Crystal record: CsTlF2 (P4/mmm)

This crystal was built from CsRbF2 (P4/mmm; itself made from CsF by substitution) by replacing Rb by Tl.

The geometry is from PBEsol (GPAW, 600 eV cutoff) under symmetry constraints. Single-point runs followed with the hybrid HSE06@PBE (GPAW). Values from the machine-learned potential PET-MAD-S 1.6 follow a separate relaxation.

Computing times, on virtual CPUs of a shared server
Method | k-points | One run
PBEsol (GPAW) | 7×7×5 | 47 s on 2 CPUs
mBJ (VASP) | 7×7×5 | not given
HSE06@PBE (GPAW) | 4×4×3 | 67 s on 2 CPUs
PET-MAD-S 1.6 | n/a | 1 s on 1 CPU
One run is the wall time to compute the 4-atom cell from scratch, at fixed geometry with those k-points, plus any analysis of its bands, orbitals and charges, which differs between methods.

A machine-learned potential finds that this structure, once disturbed, distorts and gains at least 39 meV per atom. The HSE06@PBE k-mesh misses a band edge, which was reached by a step of 0.16 eV along the PBEsol bands. Spin-orbit coupling is left out of the properties listed below, though the crystal holds Tl.

The crystal is tetragonal (P4/mmm). Its primitive cell in JSON:
{"lattice_angstrom": [[4.0716, 0.0, 0.0], [0.0, 4.0716, 0.0], [0.0, 0.0, 5.7375]], "species": ["F", "F", "Tl", "Cs"], "fractional": [[0.0, 0.0, 0.5], [0.5, 0.5, 0.0], [0.0, 0.0, 0.0], [0.5, 0.5, 0.5]]}

Property | PBEsol | HSE06@PBE | PET-MAD-S 1.6
Band gap (eV) | 2.87 | 4.17 | n/a
Formation energy (eV/atom) | −2.098 | n/a | −2.340
Volume per atom (Å³) | 23.78 | n/a | 24.54
Bulk modulus (GPa) | n/a | n/a | 30

In PBEsol the gap is indirect; the valence edge is mainly F p and Tl s; the conduction edge is mainly Tl p.

At 0 K, PBEsol finds it unstable, with imaginary vibration at the zone centre (down to 141i cm⁻¹).